Relaxed structures: Rh3Ga

In Rh3Ga, every Ga atom was replaced by Al or Zn. Each began in the structure of Rh3Ga, and the atoms and the lattice relaxed within its symmetry.

Rh3Ga (Pm-3m), relaxed in LDA (GPAW):
{"group": "Pm-3m", "cell": {"a": 3.769}, "sites": [["Ga", "1a", 0, 0, 0], ["Rh", "3c", 0, 0.5, 0.5]]}

Rh3Ga (Pm-3m), relaxed in MS0 (VASP):
{"group": "Pm-3m", "cell": {"a": 3.792}, "sites": [["Ga", "1a", 0, 0, 0], ["Rh", "3c", 0, 0.5, 0.5]]}

Rh3Ga (Pm-3m), relaxed in HSE06 (our DFT code):
{"group": "Pm-3m", "cell": {"a": 3.794}, "sites": [["Ga", "1a", 0, 0, 0], ["Rh", "3c", 0, 0.5, 0.5]]}

Rh3Ga (Pm-3m), relaxed in HSEsol+SOC (our DFT code):
{"group": "Pm-3m", "cell": {"a": 3.764}, "sites": [["Ga", "1a", 0, 0, 0], ["Rh", "3c", 0, 0.5, 0.5]]}

Rh3Ga (Pm-3m), relaxed in vdW-DF2 (SIESTA):
{"group": "Pm-3m", "cell": {"a": 3.971}, "sites": [["Ga", "1a", 0, 0, 0], ["Rh", "3c", 0, 0.5, 0.5]]}

Rh3Al (Pm-3m), relaxed in PBEsol (our DFT code):
{"group": "Pm-3m", "cell": {"a": 3.781}, "sites": [["Al", "1a", 0, 0, 0], ["Rh", "3c", 0, 0.5, 0.5]]}

Rh3Al (Pm-3m), relaxed in LDA (GPAW):
{"group": "Pm-3m", "cell": {"a": 3.762}, "sites": [["Al", "1a", 0, 0, 0], ["Rh", "3c", 0, 0.5, 0.5]]}

Rh3Al (Pm-3m), relaxed in r2SCAN (our DFT code):
{"group": "Pm-3m", "cell": {"a": 3.796}, "sites": [["Al", "1a", 0, 0, 0], ["Rh", "3c", 0, 0.5, 0.5]]}

Rh3Al (Pm-3m), relaxed in MS0 (VASP):
{"group": "Pm-3m", "cell": {"a": 3.784}, "sites": [["Al", "1a", 0, 0, 0], ["Rh", "3c", 0, 0.5, 0.5]]}

Rh3Al (Pm-3m), relaxed in HSE06 (our DFT code):
{"group": "Pm-3m", "cell": {"a": 3.781}, "sites": [["Al", "1a", 0, 0, 0], ["Rh", "3c", 0, 0.5, 0.5]]}

Rh3Al (Pm-3m), relaxed in HSEsol+SOC (our DFT code):
{"group": "Pm-3m", "cell": {"a": 3.754}, "sites": [["Al", "1a", 0, 0, 0], ["Rh", "3c", 0, 0.5, 0.5]]}

Rh3Al (Pm-3m), relaxed in vdW-DF2 (SIESTA):
{"group": "Pm-3m", "cell": {"a": 3.94}, "sites": [["Al", "1a", 0, 0, 0], ["Rh", "3c", 0, 0.5, 0.5]]}

Rh3Zn (Pm-3m), relaxed in PBEsol (our DFT code):
{"group": "Pm-3m", "cell": {"a": 3.774}, "sites": [["Rh", "3c", 0, 0.5, 0.5], ["Zn", "1a", 0, 0, 0]]}

Rh3Zn (Pm-3m), relaxed in LDA (GPAW):
{"group": "Pm-3m", "cell": {"a": 3.75}, "sites": [["Rh", "3c", 0, 0.5, 0.5], ["Zn", "1a", 0, 0, 0]]}

Rh3Zn (Pm-3m), relaxed in r2SCAN (our DFT code):
{"group": "Pm-3m", "cell": {"a": 3.793}, "sites": [["Rh", "3c", 0, 0.5, 0.5], ["Zn", "1a", 0, 0, 0]]}

Rh3Zn (Pm-3m), relaxed in MS0 (VASP):
{"group": "Pm-3m", "cell": {"a": 3.783}, "sites": [["Rh", "3c", 0, 0.5, 0.5], ["Zn", "1a", 0, 0, 0]]}

Rh3Zn (Pm-3m), relaxed in HSE06 (our DFT code):
{"group": "Pm-3m", "cell": {"a": 3.785}, "sites": [["Rh", "3c", 0, 0.5, 0.5], ["Zn", "1a", 0, 0, 0]]}

Rh3Zn (Pm-3m), relaxed in HSEsol+SOC (our DFT code):
{"group": "Pm-3m", "cell": {"a": 3.753}, "sites": [["Rh", "3c", 0, 0.5, 0.5], ["Zn", "1a", 0, 0, 0]]}

Rh3Zn (Pm-3m), relaxed in vdW-DF2 (SIESTA):
{"group": "Pm-3m", "cell": {"a": 3.957}, "sites": [["Rh", "3c", 0, 0.5, 0.5], ["Zn", "1a", 0, 0, 0]]}

Rh3Al (Pm-3m), held on the lattice of Rh3Ga, relaxed in PBEsol (our DFT code):
{"group": "Pm-3m", "cell": {"a": 3.789}, "sites": [["Al", "1a", 0, 0, 0], ["Rh", "3c", 0, 0.5, 0.5]]}

Rh3Al (Pm-3m), held on the lattice of Rh3Ga, relaxed in LDA (GPAW):
{"group": "Pm-3m", "cell": {"a": 3.769}, "sites": [["Al", "1a", 0, 0, 0], ["Rh", "3c", 0, 0.5, 0.5]]}

Rh3Al (Pm-3m), held on the lattice of Rh3Ga, relaxed in r2SCAN (our DFT code):
{"group": "Pm-3m", "cell": {"a": 3.806}, "sites": [["Al", "1a", 0, 0, 0], ["Rh", "3c", 0, 0.5, 0.5]]}

Rh3Al (Pm-3m), held on the lattice of Rh3Ga, relaxed in MS0 (VASP):
{"group": "Pm-3m", "cell": {"a": 3.792}, "sites": [["Al", "1a", 0, 0, 0], ["Rh", "3c", 0, 0.5, 0.5]]}

Rh3Al (Pm-3m), held on the lattice of Rh3Ga, relaxed in HSE06 (our DFT code):
{"group": "Pm-3m", "cell": {"a": 3.794}, "sites": [["Al", "1a", 0, 0, 0], ["Rh", "3c", 0, 0.5, 0.5]]}

Rh3Al (Pm-3m), held on the lattice of Rh3Ga, relaxed in HSEsol+SOC (our DFT code):
{"group": "Pm-3m", "cell": {"a": 3.764}, "sites": [["Al", "1a", 0, 0, 0], ["Rh", "3c", 0, 0.5, 0.5]]}

Rh3Al (Pm-3m), held on the lattice of Rh3Ga, relaxed in vdW-DF2 (SIESTA):
{"group": "Pm-3m", "cell": {"a": 3.971}, "sites": [["Al", "1a", 0, 0, 0], ["Rh", "3c", 0, 0.5, 0.5]]}
